Orthorhombic LiLa4CrO8 from first principles

The starting structure is that of LiLa4NiO8 (Cmmm), with Ni replaced by Cr.

Method
VASP relaxed the atoms and the lattice in PBE+U, with PBE PAW potentials (Li_sv, O, Cr_pv, La), a 520 eV cutoff, Gaussian smearing of 0.05 eV, U = 3.7 eV on Cr d and 4×3×3 k-points along the computed cell's own vectors. r2SCAN was run once at that geometry, with no U, from the same starting spins. Its potential for Cr has the 3p shell in the core. The spins are collinear and spin–orbit coupling is left out, so no moment has an orbital part. An atom's moment is the part within a sphere round it, so the atoms' moments needn't add up to the cell's. In a test, such moments on V to Ni lay typically 0.2 to 0.4 μB from measured ordered moments. In a test, a search of spin orders like the one below ended with antiparallel spins for three in four known antiferromagnets, and with parallel ones for seven in eight ferromagnets.

Computing times, on virtual CPUs of a shared Intel Xeon server
Method | k-points | Work | Runs | Total CPU time
PBE+U (VASP) | 4×3×3 | 1 cell of 28 atoms, relaxed | 7 | 6.9 h
r2SCAN (VASP) | 4×3×3 | 1 cell of 28 atoms, fixed geometry | 1 | 1.8 h
A total includes any relaxation, mostly from another method's geometry, and further runs for band edges, spin states, other properties or references, whose cells and meshes can differ.

A machine-learned potential finds that the relaxed structure, once disturbed, distorts and gains about 9 meV per atom or more. The PBE+U formation energy is against the pure elements, each relaxed by the same method but with no U on Cr. It includes the fitted corrections of Wang et al. (2021) that the Materials Project uses: −0.687 eV for each O and −1.999 eV for each Cr. In a test on known compounds, such values lay typically 0.05 eV per atom from measured enthalpies, and over 0.18 in one case of ten. It doesn't show whether the crystal is stable against other compounds.

Structure
The crystal is orthorhombic (Cmmm). Its 28-atom cell in extended XYZ format, in Å:
28
Lattice="-2.7353 6.2948 0 -5.4706 0 -5.4652 -5.4706 0 5.4652" pbc="T T T"
Li -8.206 0 0
Li -2.735 0 0
O -5.471 2.13 -2.733
O -10.941 3.979 0
O -8.206 2.316 0
O -8.206 4.165 2.733
O -6.859 0 1.384
O -4.082 0 -1.384
O -9.552 0 1.384
O -1.389 0 -1.384
O -5.471 2.13 2.733
O -5.471 3.979 0
O -2.735 2.316 0
O -8.206 4.165 -2.733
O -1.389 0 1.384
O -9.552 0 -1.384
O -4.082 0 1.384
O -6.859 0 -1.384
Cr -5.471 0 -2.733
Cr -5.471 0 2.733
La -5.471 4.586 -2.733
La -8.206 1.709 2.733
La -10.941 1.714 0
La -8.206 4.581 0
La -5.471 4.586 2.733
La -8.206 1.709 -2.733
La -5.471 1.714 0
La -2.735 4.581 0

Spin moments in μB, in the same order of atoms:
PBE+U: 0.00 0.00 −0.02 0.00 0.00 0.02 0.00 0.00 0.00 0.00 0.02 0.00 0.00 −0.02 0.00 0.00 0.00 0.00 2.83 −2.83 0.00 0.00 0.00 0.00 0.00 0.00 0.00 0.00
r2SCAN: 0.00 0.00 −0.01 0.00 0.00 0.01 −0.02 0.02 0.02 −0.02 0.01 0.00 0.00 −0.01 0.02 −0.02 −0.02 0.02 2.74 −2.74 0.00 0.00 0.00 0.00 0.00 0.00 0.00 0.00

Results
Net spin moment of the 28-atom cell: PBE+U gives 0.00 μB, r2SCAN gives 0.00 μB
Formation energy: PBE+U gives −3.399 eV/atom
Volume: PBE+U gives 13.44 Å³ per atom

In PBE+U the state given has antiparallel spins that cancel, and a gap at the computed k-points. Its spins started with sizes of 4 μB on Cr. The cell was doubled to hold this order. The crystal was first relaxed from a start with parallel spins, and two other patterns of signs were then tried at that geometry. The lower lay 3 meV per atom of Cr below the first state, so it was relaxed in its turn and is the one given. The first had parallel spins, with a net moment of 6.00 μB for this cell. So small a difference leaves the true order open. The relaxation kept the symmetry of the atoms and their starting spins. Any distortions of under 0.02 Å were then averaged out.